Relaxed structures: B6N5As

Hydrostatic pressure was applied to B6N5As. The atoms and the lattice relaxed at each pressure.

B6N5As (R32), unstable to distortion according to a learned potential, relaxed in rev-vdW-DF2 (VASP):
{"group": "R32", "cell": {"a": 4.623, "c": 19.792}, "sites": [["As", "3b", 0, 0, 0.5], ["B", "3a", 0, 0, 0], ["B", "6c", 0, 0, 0.3344], ["B", "9e", 0, 0.3939, 0.5], ["N", "6c", 0, 0, 0.1666], ["N", "9d", 0, 0.6673, 0]]}

B6N5As (R32), at 1.5 GPa, relaxed in rev-vdW-DF2 (VASP):
{"group": "R32", "cell": {"a": 4.617, "c": 19.072}, "sites": [["As", "3b", 0, 0, 0.5], ["B", "3a", 0, 0, 0], ["B", "6c", 0, 0, 0.3347], ["B", "9e", 0, 0.394, 0.5], ["N", "6c", 0, 0, 0.1666], ["N", "9d", 0, 0.6675, 0]]}

B6N5As (R32), at 3 GPa, relaxed in rev-vdW-DF2 (VASP):
{"group": "R32", "cell": {"a": 4.61, "c": 18.562}, "sites": [["As", "3b", 0, 0, 0.5], ["B", "3a", 0, 0, 0], ["B", "6c", 0, 0, 0.335], ["B", "9e", 0, 0.3941, 0.5], ["N", "6c", 0, 0, 0.1667], ["N", "9d", 0, 0.6676, 0]]}

B6N5As (R32), at 4.5 GPa, relaxed in rev-vdW-DF2 (VASP):
{"group": "R32", "cell": {"a": 4.604, "c": 18.164}, "sites": [["As", "3b", 0, 0, 0.5], ["B", "3a", 0, 0, 0], ["B", "6c", 0, 0, 0.3353], ["B", "9e", 0, 0.3943, 0.5], ["N", "6c", 0, 0, 0.1667], ["N", "9d", 0, 0.6678, 0]]}
